Rb2CrSi3O9 (P1)

The starting structure is that of K2TiSi3O9 (R3), with Ti replaced by Cr, and K replaced by Rb.

VASP relaxed the atoms and the lattice in PBE+U, with PBE PAW potentials (O, Si, Cr_pv, Rb_sv), a 520 eV cutoff, Gaussian smearing of 0.05 eV, U = 3.7 eV on Cr d and 3×3×3 k-points along the computed cell's own vectors. r2SCAN was run once at that geometry, with no U, from the same starting spins. Its potential for Cr has the 3p shell in the core. The spins are collinear and spin–orbit coupling is left out, so no moment has an orbital part. An atom's moment is the part within a sphere round it, so the atoms' moments needn't add up to the cell's. In a test, such moments on V to Ni lay typically 0.2 to 0.4 μB from measured ordered moments. In a test, a search of spin orders like the one below ended with antiparallel spins for three in four known antiferromagnets, and with parallel ones for seven in eight ferromagnets.

Computing times, on virtual CPUs of a shared Intel Xeon server
Method | k-points | Work | Runs | Total CPU time
PBE+U (VASP) | 3×3×3 | 1 cell of 30 atoms, relaxed | 20 | 16 h
r2SCAN (VASP) | 3×3×3 | 1 cell of 30 atoms, fixed geometry | 1 | 7.6 h
A total includes any relaxation, mostly from another method's geometry, and further runs for band edges, spin states, other properties or references, whose cells and meshes can differ.

The PBE+U formation energy is against the pure elements, each relaxed by the same method but with no U on Cr. It includes the fitted corrections of Wang et al. (2021) that the Materials Project uses: −0.687 eV for each O and −1.999 eV for each Cr. In a test on known compounds, such values lay typically 0.05 eV per atom from measured enthalpies, and over 0.18 in one case of ten. It doesn't show whether the crystal is stable against other compounds.

Property | Method and value
Net spin moment of the 30-atom cell | PBE+U gives 4.00 μB, r2SCAN gives 4.00 μB
Formation energy | PBE+U gives −2.812 eV/atom
Volume | PBE+U gives 15.29 Å³ per atom

In PBE+U the state given has parallel spins, and a gap at the computed k-points. Its spins started with sizes of 4 μB on Cr. The crystal was first relaxed from a start with parallel spins, and one other pattern of signs was then tried at that geometry. The first state was taken further. The other had antiparallel spins that don't cancel, with a net moment of 0.18 μB for this cell, and lay 86 meV per atom of Cr above it. An order that wasn't tried may lie lower. While the symmetry was kept, the lowest of these states had partly filled d levels and no gap. So it was relaxed again with no symmetry, which lets the d orbitals fill otherwise. That lowered it by 18 meV per atom, and gave the structure and values here. The orders weren't compared again. Any distortions of under 0.02 Å were then averaged out. The crystal started in the space group R3 and ended in P1. That change may belong to this one state at 0 K, and need not be seen in a sample.

The crystal is triclinic (P1). Its 30-atom cell in fractional coordinates:
a, b, c = 7.786, 7.799, 7.81 Å; α, β, γ = 81.18°, 80.82°, 81.14°
O 0.089 0.0536 0.3455
O 0.1412 0.7089 0.4266
O 0.4351 0.1405 0.7063
O 0.9189 0.6258 0.238
O 0.6249 0.2373 0.9254
O 0.8512 0.5646 0.5864
O 0.9105 0.904 0.6418
O 0.9025 0.625 0.9029
O 0.5989 0.8531 0.5654
O 0.2498 0.914 0.6242
O 0.6266 0.8988 0.9084
O 0.5623 0.5853 0.8461
O 0.6917 0.4409 0.1449
O 0.1307 0.3752 0.4162
O 0.4258 0.1239 0.3696
O 0.0336 0.3278 0.0949
O 0.3599 0.4183 0.1157
O 0.3322 0.0915 0.0493
Si 0.5045 0.0868 0.9007
Si 0.8913 0.5019 0.0918
Si 0.093 0.8967 0.5099
Si 0.5549 0.4262 0.0061
Si 0.0073 0.5632 0.422
Si 0.4325 0.0076 0.5586
Cr 0.2279 0.23 0.2336
Cr 0.7436 0.7396 0.7433
Rb 0.7736 0.0074 0.2241
Rb 0.0056 0.2311 0.7658
Rb 0.2254 0.7676 0.9953
Rb 0.4949 0.4958 0.4985

Spin moments in μB, in the same order of atoms:
PBE+U: −0.05 0.00 0.00 0.00 0.00 −0.02 −0.02 −0.04 −0.03 0.00 −0.02 −0.02 0.00 −0.03 0.00 0.00 −0.03 −0.03 0.00 0.00 0.00 0.00 0.00 0.00 2.12 2.12 0.00 0.00 0.00 0.00
r2SCAN: −0.05 0.00 0.00 0.00 −0.01 −0.02 −0.01 −0.04 −0.03 0.00 −0.02 0.00 0.00 −0.03 0.01 0.01 −0.02 −0.03 0.00 0.00 0.00 0.00 0.00 0.00 2.07 2.07 0.00 0.00 0.00 0.00